Relaxed structures: In3AlAs4

A uniaxial stress strained In3AlAs4 along [11-20]. Positive strain is tensile. Indices refer to the conventional cell of the ordered crystal (R3m). On the cubic axes of the simpler crystal in which Al and In aren't told apart, [11-20] is of the type <110>. The atoms and the rest of the lattice relaxed, so that the only stress is the imposed one.

In3AlAs4 (R3m), relaxed in LDA (VASP):
{"group": "R3m", "cell": {"a": 4.199, "c": 41.14}, "sites": [["Al", "3a", 0, 0, 0.4373], ["As", "3a", 0, 0, 0.0009], ["As", "3a", 0, 0, 0.2487], ["As", "3a", 0, 0, 0.4966], ["As", "3a", 0, 0, 0.7536], ["In", "3a", 0, 0, 0.1855], ["In", "3a", 0, 0, 0.6898], ["In", "3a", 0, 0, 0.9376]]}

In3AlAs4 (R3m), relaxed in r2SCAN+D4 (our DFT code):
{"group": "R3m", "cell": {"a": 4.227, "c": 41.479}, "sites": [["Al", "3a", 0, 0, 0.5625], ["As", "3a", 0, 0, 0.2463], ["As", "3a", 0, 0, 0.5036], ["As", "3a", 0, 0, 0.7514], ["As", "3a", 0, 0, 0.9991], ["In", "3a", 0, 0, 0.0624], ["In", "3a", 0, 0, 0.31], ["In", "3a", 0, 0, 0.8146]]}

In3AlAs4 (R3m), relaxed in HSE12s (our DFT code):
{"group": "R3m", "cell": {"a": 4.237, "c": 41.567}, "sites": [["Al", "3a", 0, 0, 0.5625], ["As", "3a", 0, 0, 0.2464], ["As", "3a", 0, 0, 0.5035], ["As", "3a", 0, 0, 0.7513], ["As", "3a", 0, 0, 0.9991], ["In", "3a", 0, 0, 0.0625], ["In", "3a", 0, 0, 0.3101], ["In", "3a", 0, 0, 0.8146]]}

In3AlAs4 (R3m), +0.8% uniaxial strain along [11-20], relaxed in r2SCAN (our DFT code):
{"group": "Cm", "cell": {"a": 7.326, "b": 4.275, "c": 14.075, "beta": 100.21}, "sites": [["Al", "2a", 0.0625, 0.5, 0.6876], ["As", "2a", 0.0032, 0.5, 0.5106], ["As", "2a", 0.2458, 0, 0.7387], ["As", "2a", 0.2509, 0.5, 0.2539], ["As", "2a", 0.4986, 0.5, 0.9972], ["In", "2a", 0.063, 0, 0.1875], ["In", "2a", 0.3107, 0, 0.9305], ["In", "2a", 0.3153, 0.5, 0.4441]]}

In3AlAs4 (R3m), +0.8% uniaxial strain along [11-20], relaxed in PBEsol (our DFT code):
{"group": "Cm", "cell": {"a": 7.306, "b": 4.264, "c": 14.024, "beta": 100.22}, "sites": [["Al", "2a", 0.0628, 0.5, 0.688], ["As", "2a", 0.0031, 0.5, 0.5104], ["As", "2a", 0.2458, 0, 0.7388], ["As", "2a", 0.2507, 0.5, 0.2538], ["As", "2a", 0.4985, 0.5, 0.9971], ["In", "2a", 0.063, 0, 0.1875], ["In", "2a", 0.3106, 0, 0.9305], ["In", "2a", 0.3153, 0.5, 0.444]]}

In3AlAs4 (R3m), +0.8% uniaxial strain along [11-20], relaxed in r2SCAN+D4 (our DFT code):
{"group": "Cm", "cell": {"a": 7.3, "b": 4.261, "c": 14.028, "beta": 100.21}, "sites": [["Al", "2a", 0.0626, 0.5, 0.6877], ["As", "2a", 0.0032, 0.5, 0.5107], ["As", "2a", 0.2457, 0, 0.7386], ["As", "2a", 0.2509, 0.5, 0.2539], ["As", "2a", 0.4986, 0.5, 0.9972], ["In", "2a", 0.063, 0, 0.1875], ["In", "2a", 0.3106, 0, 0.9303], ["In", "2a", 0.3153, 0.5, 0.4441]]}

In3AlAs4 (R3m), +0.8% uniaxial strain along [11-20], relaxed in HSE06 (our DFT code):
{"group": "Cm", "cell": {"a": 7.328, "b": 4.276, "c": 14.076, "beta": 100.2}, "sites": [["Al", "2a", 0.0625, 0.5, 0.6875], ["As", "2a", 0.0031, 0.5, 0.5103], ["As", "2a", 0.2459, 0, 0.739], ["As", "2a", 0.2508, 0.5, 0.2538], ["As", "2a", 0.4986, 0.5, 0.9972], ["In", "2a", 0.063, 0, 0.1876], ["In", "2a", 0.3107, 0, 0.9306], ["In", "2a", 0.3153, 0.5, 0.4441]]}

In3AlAs4 (R3m), +0.8% uniaxial strain along [11-20], relaxed in HSE12s (our DFT code):
{"group": "Cm", "cell": {"a": 7.319, "b": 4.271, "c": 14.058, "beta": 100.2}, "sites": [["Al", "2a", 0.0625, 0.5, 0.6875], ["As", "2a", 0.0031, 0.5, 0.5103], ["As", "2a", 0.2459, 0, 0.7391], ["As", "2a", 0.2508, 0.5, 0.2538], ["As", "2a", 0.4987, 0.5, 0.9972], ["In", "2a", 0.063, 0, 0.1876], ["In", "2a", 0.3107, 0, 0.9307], ["In", "2a", 0.3153, 0.5, 0.444]]}

In3AlAs4 (R3m), +1.6% uniaxial strain along [11-20], relaxed in r2SCAN (our DFT code):
{"group": "Cm", "cell": {"a": 7.305, "b": 4.309, "c": 14.063, "beta": 100.41}, "sites": [["Al", "2a", 0.0626, 0.5, 0.6876], ["As", "2a", 0.0028, 0.5, 0.5104], ["As", "2a", 0.2453, 0, 0.7386], ["As", "2a", 0.2504, 0.5, 0.2537], ["As", "2a", 0.4982, 0.5, 0.997], ["In", "2a", 0.0636, 0, 0.1877], ["In", "2a", 0.3112, 0, 0.9307], ["In", "2a", 0.316, 0.5, 0.4442]]}

In3AlAs4 (R3m), +1.6% uniaxial strain along [11-20], relaxed in PBEsol (our DFT code):
{"group": "Cm", "cell": {"a": 7.284, "b": 4.298, "c": 14.012, "beta": 100.43}, "sites": [["Al", "2a", 0.0629, 0.5, 0.6881], ["As", "2a", 0.0027, 0.5, 0.5102], ["As", "2a", 0.2453, 0, 0.7386], ["As", "2a", 0.2502, 0.5, 0.2536], ["As", "2a", 0.498, 0.5, 0.997], ["In", "2a", 0.0636, 0, 0.1877], ["In", "2a", 0.3112, 0, 0.9307], ["In", "2a", 0.316, 0.5, 0.4442]]}

In3AlAs4 (R3m), +1.6% uniaxial strain along [11-20], relaxed in r2SCAN+D4 (our DFT code):
{"group": "Cm", "cell": {"a": 7.279, "b": 4.294, "c": 14.016, "beta": 100.42}, "sites": [["Al", "2a", 0.0627, 0.5, 0.6878], ["As", "2a", 0.0028, 0.5, 0.5105], ["As", "2a", 0.2452, 0, 0.7385], ["As", "2a", 0.2503, 0.5, 0.2537], ["As", "2a", 0.4981, 0.5, 0.997], ["In", "2a", 0.0636, 0, 0.1877], ["In", "2a", 0.3112, 0, 0.9305], ["In", "2a", 0.316, 0.5, 0.4443]]}

In3AlAs4 (R3m), +1.6% uniaxial strain along [11-20], relaxed in HSE06 (our DFT code):
{"group": "Cm", "cell": {"a": 7.308, "b": 4.31, "c": 14.064, "beta": 100.4}, "sites": [["Al", "2a", 0.0626, 0.5, 0.6876], ["As", "2a", 0.0027, 0.5, 0.5101], ["As", "2a", 0.2454, 0, 0.7389], ["As", "2a", 0.2504, 0.5, 0.2536], ["As", "2a", 0.4982, 0.5, 0.997], ["In", "2a", 0.0636, 0, 0.1877], ["In", "2a", 0.3113, 0, 0.9308], ["In", "2a", 0.3159, 0.5, 0.4442]]}

In3AlAs4 (R3m), +1.6% uniaxial strain along [11-20], relaxed in HSE12s (our DFT code):
{"group": "Cm", "cell": {"a": 7.299, "b": 4.305, "c": 14.046, "beta": 100.39}, "sites": [["Al", "2a", 0.0625, 0.5, 0.6875], ["As", "2a", 0.0026, 0.5, 0.5101], ["As", "2a", 0.2454, 0, 0.7389], ["As", "2a", 0.2504, 0.5, 0.2536], ["As", "2a", 0.4982, 0.5, 0.9971], ["In", "2a", 0.0636, 0, 0.1878], ["In", "2a", 0.3113, 0, 0.9309], ["In", "2a", 0.3159, 0.5, 0.4442]]}

In3AlAs4 (R3m), +2.4% uniaxial strain along [11-20], relaxed in r2SCAN (our DFT code):
{"group": "Cm", "cell": {"a": 7.284, "b": 4.343, "c": 14.052, "beta": 100.62}, "sites": [["Al", "2a", 0.0626, 0.5, 0.6877], ["As", "2a", 0.0024, 0.5, 0.5102], ["As", "2a", 0.2449, 0, 0.7385], ["As", "2a", 0.2499, 0.5, 0.2535], ["As", "2a", 0.4977, 0.5, 0.9969], ["In", "2a", 0.0641, 0, 0.1879], ["In", "2a", 0.3118, 0, 0.9309], ["In", "2a", 0.3166, 0.5, 0.4444]]}

In3AlAs4 (R3m), +2.4% uniaxial strain along [11-20], relaxed in PBEsol (our DFT code):
{"group": "Cm", "cell": {"a": 7.262, "b": 4.332, "c": 14.0, "beta": 100.64}, "sites": [["Al", "2a", 0.063, 0.5, 0.6882], ["As", "2a", 0.0023, 0.5, 0.51], ["As", "2a", 0.2447, 0, 0.7385], ["As", "2a", 0.2497, 0.5, 0.2534], ["As", "2a", 0.4975, 0.5, 0.9968], ["In", "2a", 0.0641, 0, 0.1879], ["In", "2a", 0.3118, 0, 0.9309], ["In", "2a", 0.3168, 0.5, 0.4444]]}

In3AlAs4 (R3m), +2.4% uniaxial strain along [11-20], relaxed in LDA (VASP):
{"group": "Cm", "cell": {"a": 7.208, "b": 4.3, "c": 13.892, "beta": 100.66}, "sites": [["Al", "2a", 0.0632, 0.5, 0.6883], ["As", "2a", 0.0022, 0.5, 0.5096], ["As", "2a", 0.2448, 0, 0.7388], ["As", "2a", 0.2496, 0.5, 0.2532], ["As", "2a", 0.4975, 0.5, 0.9969], ["In", "2a", 0.0642, 0, 0.1879], ["In", "2a", 0.3118, 0, 0.9311], ["In", "2a", 0.3167, 0.5, 0.4441]]}

In3AlAs4 (R3m), +2.4% uniaxial strain along [11-20], relaxed in SOGGA (VASP):
{"group": "Cm", "cell": {"a": 7.242, "b": 4.321, "c": 13.96, "beta": 100.66}, "sites": [["Al", "2a", 0.0633, 0.5, 0.6884], ["As", "2a", 0.0024, 0.5, 0.5099], ["As", "2a", 0.2447, 0, 0.7385], ["As", "2a", 0.2496, 0.5, 0.2534], ["As", "2a", 0.4973, 0.5, 0.9968], ["In", "2a", 0.0641, 0, 0.1879], ["In", "2a", 0.3116, 0, 0.9308], ["In", "2a", 0.317, 0.5, 0.4444]]}

In3AlAs4 (R3m), +2.4% uniaxial strain along [11-20], relaxed in r2SCAN+D4 (our DFT code):
{"group": "Cm", "cell": {"a": 7.258, "b": 4.328, "c": 14.005, "beta": 100.63}, "sites": [["Al", "2a", 0.0627, 0.5, 0.6879], ["As", "2a", 0.0024, 0.5, 0.5103], ["As", "2a", 0.2447, 0, 0.7384], ["As", "2a", 0.2498, 0.5, 0.2536], ["As", "2a", 0.4977, 0.5, 0.9969], ["In", "2a", 0.0641, 0, 0.1879], ["In", "2a", 0.3118, 0, 0.9307], ["In", "2a", 0.3167, 0.5, 0.4444]]}

In3AlAs4 (R3m), +2.4% uniaxial strain along [11-20], relaxed in HSE06 (our DFT code):
{"group": "Cm", "cell": {"a": 7.287, "b": 4.344, "c": 14.052, "beta": 100.6}, "sites": [["Al", "2a", 0.0626, 0.5, 0.6876], ["As", "2a", 0.0022, 0.5, 0.5099], ["As", "2a", 0.2449, 0, 0.7388], ["As", "2a", 0.2499, 0.5, 0.2535], ["As", "2a", 0.4978, 0.5, 0.9969], ["In", "2a", 0.0642, 0, 0.1879], ["In", "2a", 0.3119, 0, 0.931], ["In", "2a", 0.3165, 0.5, 0.4444]]}

In3AlAs4 (R3m), +2.4% uniaxial strain along [11-20], relaxed in HSE12s (our DFT code):
{"group": "Cm", "cell": {"a": 7.279, "b": 4.339, "c": 14.034, "beta": 100.59}, "sites": [["Al", "2a", 0.0626, 0.5, 0.6876], ["As", "2a", 0.0022, 0.5, 0.5099], ["As", "2a", 0.245, 0, 0.7388], ["As", "2a", 0.2499, 0.5, 0.2534], ["As", "2a", 0.4978, 0.5, 0.9969], ["In", "2a", 0.0642, 0, 0.1879], ["In", "2a", 0.3119, 0, 0.9311], ["In", "2a", 0.3165, 0.5, 0.4444]]}

In3AlAs4 (R3m), +2.4% uniaxial strain along [11-20], other dimensions held, relaxed in r2SCAN (our DFT code):
{"group": "Cm", "cell": {"a": 7.346, "b": 4.343, "c": 14.087, "beta": 100.01}, "sites": [["Al", "2a", 0.4377, 0, 0.3125], ["As", "2a", 0.0024, 0, 0.0031], ["As", "2a", 0.2499, 0, 0.7465], ["As", "2a", 0.2552, 0.5, 0.2613], ["As", "2a", 0.4973, 0, 0.4899], ["In", "2a", 0.1832, 0, 0.5556], ["In", "2a", 0.1885, 0.5, 0.069], ["In", "2a", 0.4358, 0.5, 0.8121]]}

In3AlAs4 (R3m), +2.4% uniaxial strain along [11-20], other dimensions held, relaxed in PBEsol (our DFT code):
{"group": "Cm", "cell": {"a": 7.328, "b": 4.332, "c": 14.035, "beta": 100.02}, "sites": [["Al", "2a", 0.4373, 0, 0.3121], ["As", "2a", 0.0025, 0, 0.0031], ["As", "2a", 0.2501, 0, 0.7466], ["As", "2a", 0.2552, 0.5, 0.2613], ["As", "2a", 0.4975, 0, 0.4901], ["In", "2a", 0.1832, 0, 0.5557], ["In", "2a", 0.1884, 0.5, 0.069], ["In", "2a", 0.4358, 0.5, 0.8121]]}

In3AlAs4 (R3m), +2.4% uniaxial strain along [11-20], other dimensions held, relaxed in r2SCAN+D4 (our DFT code):
{"group": "Cm", "cell": {"a": 7.321, "b": 4.328, "c": 14.04, "beta": 100.01}, "sites": [["Al", "2a", 0.4376, 0, 0.3124], ["As", "2a", 0.0025, 0, 0.0031], ["As", "2a", 0.25, 0, 0.7464], ["As", "2a", 0.2553, 0.5, 0.2615], ["As", "2a", 0.4972, 0, 0.4898], ["In", "2a", 0.1831, 0, 0.5556], ["In", "2a", 0.1885, 0.5, 0.0692], ["In", "2a", 0.4358, 0.5, 0.8121]]}

In3AlAs4 (R3m), +2.4% uniaxial strain along [11-20], other dimensions held, relaxed in HSE06 (our DFT code):
{"group": "Cm", "cell": {"a": 7.348, "b": 4.344, "c": 14.088, "beta": 100.01}, "sites": [["Al", "2a", 0.4377, 0, 0.3126], ["As", "2a", 0.0023, 0, 0.0031], ["As", "2a", 0.2499, 0, 0.7465], ["As", "2a", 0.2551, 0.5, 0.2611], ["As", "2a", 0.4975, 0, 0.4901], ["In", "2a", 0.1833, 0, 0.5556], ["In", "2a", 0.1884, 0.5, 0.0689], ["In", "2a", 0.4358, 0.5, 0.812]]}

In3AlAs4 (R3m), +2.4% uniaxial strain along [11-20], other dimensions held, relaxed in HSE12s (our DFT code):
{"group": "Cm", "cell": {"a": 7.339, "b": 4.339, "c": 14.07, "beta": 100.01}, "sites": [["Al", "2a", 0.4377, 0, 0.3126], ["As", "2a", 0.0023, 0, 0.003], ["As", "2a", 0.2499, 0, 0.7466], ["As", "2a", 0.2551, 0.5, 0.261], ["As", "2a", 0.4975, 0, 0.4902], ["In", "2a", 0.1833, 0, 0.5557], ["In", "2a", 0.1883, 0.5, 0.0689], ["In", "2a", 0.4358, 0.5, 0.812]]}
